Relaxed structures: RhPt2Al3

In RhPt2Al3, a fraction x of the Rh atoms was replaced by Ru. Every composition used one cell of 12 atoms with 2 of these sites, and the atoms and the lattice relaxed.

RhPt2Al3 (P4/mmm), relaxed in vdW-DF3-opt1 (Quantum ESPRESSO):
{"group": "P4/mmm", "cell": {"a": 2.94, "c": 9.828}, "sites": [["Al", "1d", 0.5, 0.5, 0.5], ["Al", "2h", 0.5, 0.5, 0.1575], ["Pt", "2g", 0, 0, 0.3284], ["Rh", "1a", 0, 0, 0]]}

RhPt2Al3 (P4/mmm), relaxed in SCAN (VASP):
{"group": "P4/mmm", "cell": {"a": 2.899, "c": 9.72}, "sites": [["Al", "1d", 0.5, 0.5, 0.5], ["Al", "2h", 0.5, 0.5, 0.1584], ["Pt", "2g", 0, 0, 0.3282], ["Rh", "1a", 0, 0, 0]]}

RhPt2Al3 (P4/mmm), relaxed in HSE06 (our DFT code):
{"group": "P4/mmm", "cell": {"a": 2.908, "c": 9.903}, "sites": [["Al", "1d", 0.5, 0.5, 0.5], ["Al", "2h", 0.5, 0.5, 0.1559], ["Pt", "2g", 0, 0, 0.3283], ["Rh", "1a", 0, 0, 0]]}

RhPt2Al3 (P4/mmm), relaxed in HSE12 (our DFT code):
{"group": "P4/mmm", "cell": {"a": 2.898, "c": 9.928}, "sites": [["Al", "1d", 0.5, 0.5, 0.5], ["Al", "2h", 0.5, 0.5, 0.1554], ["Pt", "2g", 0, 0, 0.3283], ["Rh", "1a", 0, 0, 0]]}

RhPt2Al3 (P4/mmm), relaxed in LDA (SIESTA):
{"group": "P4/mmm", "cell": {"a": 2.904, "c": 9.755}, "sites": [["Al", "1d", 0.5, 0.5, 0.5], ["Al", "2h", 0.5, 0.5, 0.157], ["Pt", "2g", 0, 0, 0.3282], ["Rh", "1a", 0, 0, 0]]}

RuRhPt4Al6 (I4/mmm), relaxed in PBEsol (our DFT code):
{"group": "I4/mmm", "cell": {"a": 4.171, "c": 19.248}, "sites": [["Al", "4d", 0, 0.5, 0.25], ["Al", "8g", 0, 0.5, 0.077], ["Pt", "4e", 0, 0, 0.1563], ["Pt", "4e", 0, 0, 0.3296], ["Rh", "2b", 0, 0, 0.5], ["Ru", "2a", 0, 0, 0]]}

RuRhPt4Al6 (I4/mmm), relaxed in vdW-DF3-opt1 (Quantum ESPRESSO):
{"group": "I4/mmm", "cell": {"a": 4.195, "c": 19.367}, "sites": [["Al", "4d", 0, 0.5, 0.25], ["Al", "8g", 0, 0.5, 0.077], ["Pt", "4e", 0, 0, 0.1552], ["Pt", "4e", 0, 0, 0.3282], ["Rh", "2b", 0, 0, 0.5], ["Ru", "2a", 0, 0, 0]]}

RuRhPt4Al6 (I4/mmm), relaxed in SCAN (VASP):
{"group": "I4/mmm", "cell": {"a": 4.151, "c": 18.946}, "sites": [["Al", "4d", 0, 0.5, 0.25], ["Al", "8g", 0, 0.5, 0.078], ["Pt", "4e", 0, 0, 0.1588], ["Pt", "4e", 0, 0, 0.3325], ["Rh", "2b", 0, 0, 0.5], ["Ru", "2a", 0, 0, 0]]}

RuRhPt4Al6 (I4/mmm), relaxed in HSE06 (our DFT code):
{"group": "I4/mmm", "cell": {"a": 4.166, "c": 19.366}, "sites": [["Al", "4d", 0, 0.5, 0.25], ["Al", "8g", 0, 0.5, 0.0761], ["Pt", "4e", 0, 0, 0.1542], ["Pt", "4e", 0, 0, 0.3283], ["Rh", "2b", 0, 0, 0.5], ["Ru", "2a", 0, 0, 0]]}

RuRhPt4Al6 (I4/mmm), relaxed in HSE12 (our DFT code):
{"group": "I4/mmm", "cell": {"a": 4.159, "c": 19.355}, "sites": [["Al", "4d", 0, 0.5, 0.25], ["Al", "8g", 0, 0.5, 0.0759], ["Pt", "4e", 0, 0, 0.154], ["Pt", "4e", 0, 0, 0.3284], ["Rh", "2b", 0, 0, 0.5], ["Ru", "2a", 0, 0, 0]]}

RuRhPt4Al6 (I4/mmm), relaxed in LDA (SIESTA):
{"group": "I4/mmm", "cell": {"a": 4.152, "c": 19.103}, "sites": [["Al", "4d", 0, 0.5, 0.25], ["Al", "8g", 0, 0.5, 0.0771], ["Pt", "4e", 0, 0, 0.1569], ["Pt", "4e", 0, 0, 0.3302], ["Rh", "2b", 0, 0, 0.5], ["Ru", "2a", 0, 0, 0]]}

RuPt2Al3 (P4/mmm), relaxed in r2SCAN (our DFT code):
{"group": "P4/mmm", "cell": {"a": 3.094, "c": 8.721}, "sites": [["Al", "1d", 0.5, 0.5, 0.5], ["Al", "2h", 0.5, 0.5, 0.1567], ["Pt", "2g", 0, 0, 0.3351], ["Ru", "1a", 0, 0, 0]]}

RuPt2Al3 (P4/mmm), relaxed in PBEsol (our DFT code):
{"group": "P4/mmm", "cell": {"a": 3.091, "c": 8.691}, "sites": [["Al", "1d", 0.5, 0.5, 0.5], ["Al", "2h", 0.5, 0.5, 0.157], ["Pt", "2g", 0, 0, 0.335], ["Ru", "1a", 0, 0, 0]]}

RuPt2Al3 (P4/mmm), relaxed in vdW-DF3-opt1 (Quantum ESPRESSO):
{"group": "P4/mmm", "cell": {"a": 3.109, "c": 8.728}, "sites": [["Al", "1d", 0.5, 0.5, 0.5], ["Al", "2h", 0.5, 0.5, 0.1571], ["Pt", "2g", 0, 0, 0.3349], ["Ru", "1a", 0, 0, 0]]}

RuPt2Al3 (P4/mmm), relaxed in HSE06 (our DFT code):
{"group": "P4/mmm", "cell": {"a": 3.088, "c": 8.709}, "sites": [["Al", "1d", 0.5, 0.5, 0.5], ["Al", "2h", 0.5, 0.5, 0.1556], ["Pt", "2g", 0, 0, 0.3353], ["Ru", "1a", 0, 0, 0]]}

RuPt2Al3 (P4/mmm), relaxed in LDA (SIESTA):
{"group": "P4/mmm", "cell": {"a": 3.073, "c": 8.648}, "sites": [["Al", "1d", 0.5, 0.5, 0.5], ["Al", "2h", 0.5, 0.5, 0.157], ["Pt", "2g", 0, 0, 0.3349], ["Ru", "1a", 0, 0, 0]]}
